Relaxed structures: CsKZnSn

In CsKZnSn, one Sn atom in 8 was replaced by Si or Ge. All runs used one cell of 32 atoms, in which the atoms and the lattice relaxed.

CsKZnSn (P21/m), relaxed in HSE06:
{"group": "P2_1/m", "cell": {"a": 6.68, "b": 6.541, "c": 7.806, "beta": 109.43}, "sites": [["Cs", "2e", 0.4385, 0.75, 0.8248], ["K", "2e", 0.2106, 0.25, 0.4942], ["Sn", "2e", 0.1931, 0.75, 0.2631], ["Zn", "2a", 0, 0, 0]]}

CsKZnSn (P21/m), relaxed in HISS+SOC:
{"group": "P2_1/m", "cell": {"a": 6.643, "b": 6.52, "c": 7.813, "beta": 109.54}, "sites": [["Cs", "2e", 0.4384, 0.75, 0.8258], ["K", "2e", 0.213, 0.25, 0.4935], ["Sn", "2e", 0.1898, 0.75, 0.262], ["Zn", "2a", 0, 0, 0]]}

Si substituting for Sn in CsKZnSn (P21/m), 1 in 8, relaxed in PBEsol:
32
Lattice="-4.0034 -6.3764 -7.0627 4.0034 -6.3764 7.0627 -8.887 0 7.4899" pbc="T T T"
Zn -4.005 -6.367 -7.031
K -3.774 -4.716 -3.602
Sn -6.941 -4.726 -1.759
Cs -3.235 -7.97 -1.162
Zn -0.001 -3.197 0.031
Zn 0.017 -9.426 0.135
Zn 0.017 -6.515 0.135
Zn -6.444 -6.341 0.173
Cs -3.246 -11.184 1.305
Cs -3.246 -4.757 1.305
Cs -9.667 -4.724 1.537
Si 0.578 -7.97 1.886
Sn 0.509 -1.594 1.962
Sn -5.93 -7.97 2.089
K 0.229 -4.849 3.46
K -2.554 -7.97 3.599
K -6.258 -11.149 3.741
K -6.258 -4.792 3.741
K -2.648 -1.594 3.779
K -9.088 -7.97 3.935
Sn -2.937 -4.838 5.304
Sn -9.383 -11.056 5.667
Sn -9.383 -4.885 5.667
Cs 0.742 -7.97 5.933
Cs -5.674 -7.97 6.105
Cs -5.675 -1.594 6.194
Zn -2.441 -3.223 7.235
Zn -2.463 -9.53 7.274
Zn -2.463 -6.411 7.274
Cs -5.664 -4.841 8.6
Sn -1.977 -7.97 9.255
K -5.154 -7.97 11.096

Si substituting for Sn in CsKZnSn (P21/m), 1 in 8, relaxed in HSE06:
32
Lattice="-4.1784 -6.4998 -7.2282 4.1784 -6.4998 7.2282 -9.0767 0 7.5527" pbc="T T T"
Zn -4.175 -6.49 -7.192
K -3.951 -4.815 -3.662
Sn -7.232 -4.839 -1.804
Cs -3.308 -8.125 -1.244
Zn 0.003 -3.26 0.037
Zn 0.015 -9.622 0.139
Zn 0.015 -6.628 0.139
Zn -6.625 -6.481 0.124
Cs -3.351 -11.389 1.338
Cs -3.351 -4.861 1.338
Cs -9.954 -4.83 1.515
Si 0.643 -8.125 1.877
Sn -6.008 -8.125 2.047
Sn 0.628 -1.625 1.957
K -2.571 -8.125 3.649
K 0.227 -4.935 3.567
K -6.439 -11.369 3.783
K -6.439 -4.88 3.783
K -2.646 -1.625 3.774
K -9.271 -8.125 3.917
Sn -3.053 -4.91 5.424
Sn -9.663 -11.282 5.728
Sn -9.663 -4.968 5.728
Cs 0.846 -8.125 6.017
Cs -5.77 -8.125 6.151
Cs -5.764 -1.625 6.204
Zn -2.469 -9.729 7.379
Zn -2.469 -6.521 7.379
Zn -2.447 -3.268 7.352
Cs -5.775 -4.92 8.743
Sn -1.883 -8.125 9.345
K -5.173 -8.125 11.203

Si substituting for Sn in CsKZnSn (P21/m), 1 in 8, relaxed in HISS+SOC:
32
Lattice="-4.2364 -6.4866 -7.1921 4.2364 -6.4866 7.1921 -9.0738 0 7.4398" pbc="T T T"
Zn -4.227 -6.479 -7.16
K -4.014 -4.807 -3.643
Sn -7.316 -4.837 -1.797
Cs -3.302 -8.108 -1.254
Zn 0.009 -3.251 0.032
Zn 0.018 -9.604 0.127
Zn 0.018 -6.612 0.127
Zn -6.655 -6.47 0.092
Cs -3.386 -11.36 1.319
Cs -3.386 -4.856 1.319
Cs -10.021 -4.822 1.454
Si 0.676 -8.108 1.834
Sn 0.683 -1.622 1.914
Sn -5.987 -8.108 1.975
K 0.222 -4.923 3.549
K -2.549 -8.108 3.61
K -6.468 -11.347 3.724
K -6.468 -4.87 3.724
K -2.61 -1.622 3.715
K -9.269 -8.108 3.828
Sn -3.08 -4.893 5.395
Sn -9.71 -11.265 5.652
Sn -9.71 -4.952 5.652
Cs 0.922 -8.108 5.968
Cs -5.736 -8.108 6.071
Cs -5.721 -1.622 6.109
Zn -2.436 -9.712 7.303
Zn -2.436 -6.504 7.303
Zn -2.419 -3.259 7.284
Cs -5.785 -4.908 8.646
Sn -1.79 -8.108 9.221
K -5.102 -8.108 11.065

Ge substituting for Sn in CsKZnSn (P21/m), 1 in 8, relaxed in PBEsol:
32
Lattice="-4.0025 -6.3802 -7.0694 4.0025 -6.3802 7.0694 -8.893 0 7.5015" pbc="T T T"
Zn -4.004 -6.37 -7.042
K -3.776 -4.729 -3.598
Sn -6.943 -4.735 -1.756
Cs -3.237 -7.975 -1.16
Zn -0.001 -3.2 0.027
Zn 0.013 -9.441 0.126
Zn 0.013 -6.51 0.126
Zn -6.447 -6.349 0.177
Cs -3.244 -11.188 1.307
Cs -3.244 -4.762 1.307
Cs -9.67 -4.734 1.541
Ge 0.574 -7.975 1.935
Sn 0.505 -1.595 1.957
Sn -5.937 -7.975 2.096
K 0.226 -4.842 3.472
K -2.57 -7.975 3.618
K -6.259 -11.156 3.744
K -6.259 -4.794 3.744
K -2.653 -1.595 3.778
K -9.094 -7.975 3.942
Sn -2.941 -4.835 5.313
Sn -9.385 -11.068 5.665
Sn -9.385 -4.882 5.665
Cs 0.741 -7.975 5.937
Cs -5.677 -7.975 6.115
Cs -5.678 -1.595 6.199
Zn -2.445 -3.222 7.246
Zn -2.465 -9.54 7.282
Zn -2.465 -6.411 7.282
Cs -5.667 -4.836 8.61
Sn -1.979 -7.975 9.259
K -5.149 -7.975 11.108

Ge substituting for Sn in CsKZnSn (P21/m), 1 in 8, relaxed in HSE06:
32
Lattice="-4.1824 -6.5052 -7.2347 4.1824 -6.5052 7.2347 -9.0846 0 7.559" pbc="T T T"
Zn -4.179 -6.496 -7.205
K -3.962 -4.829 -3.658
Sn -7.243 -4.849 -1.8
Cs -3.311 -8.132 -1.242
Zn 0.003 -3.262 0.029
Zn 0.013 -9.642 0.123
Zn 0.013 -6.621 0.123
Zn -6.632 -6.49 0.128
Cs -3.349 -11.397 1.34
Cs -3.349 -4.866 1.34
Cs -9.963 -4.843 1.517
Ge 0.645 -8.132 1.919
Sn 0.622 -1.626 1.953
Sn -6.012 -8.132 2.052
K 0.221 -4.929 3.576
K -2.587 -8.132 3.669
K -6.442 -11.379 3.782
K -6.442 -4.884 3.782
K -2.651 -1.626 3.777
K -9.279 -8.132 3.921
Sn -3.061 -4.909 5.435
Sn -9.673 -11.3 5.718
Sn -9.673 -4.963 5.718
Cs 0.851 -8.132 6.02
Cs -5.771 -8.132 6.159
Cs -5.768 -1.626 6.207
Zn -2.468 -9.741 7.385
Zn -2.468 -6.522 7.385
Zn -2.45 -3.268 7.363
Cs -5.78 -4.915 8.752
Sn -1.876 -8.132 9.347
K -5.161 -8.132 11.208

Ge substituting for Sn in CsKZnSn (P21/m), 1 in 8, relaxed in HISS+SOC:
32
Lattice="-4.1347 -6.4815 -7.2217 4.1347 -6.4815 7.2217 -9.0646 0 7.5941" pbc="T T T"
Zn -4.131 -6.47 -7.193
K -3.904 -4.806 -3.649
Sn -7.168 -4.828 -1.764
Cs -3.299 -8.102 -1.233
Zn 0.004 -3.252 0.029
Zn 0.014 -9.603 0.125
Zn 0.014 -6.601 0.125
Zn -6.598 -6.465 0.15
Cs -3.326 -11.354 1.349
Cs -3.326 -4.85 1.349
Cs -9.908 -4.824 1.546
Ge 0.608 -8.102 1.912
Sn 0.573 -1.62 1.942
Sn -6.017 -8.102 2.06
K 0.231 -4.916 3.572
K -2.61 -8.102 3.681
K -6.4 -11.337 3.8
K -6.4 -4.867 3.8
K -2.677 -1.62 3.793
K -9.268 -8.102 3.957
Sn -3.033 -4.894 5.458
Sn -9.611 -11.254 5.768
Sn -9.611 -4.95 5.768
Cs 0.819 -8.102 6.034
Cs -5.774 -8.102 6.183
Cs -5.771 -1.62 6.234
Zn -2.481 -9.703 7.397
Zn -2.481 -6.501 7.397
Zn -2.463 -3.257 7.372
Cs -5.773 -4.898 8.768
Sn -1.935 -8.102 9.349
K -5.202 -8.102 11.236
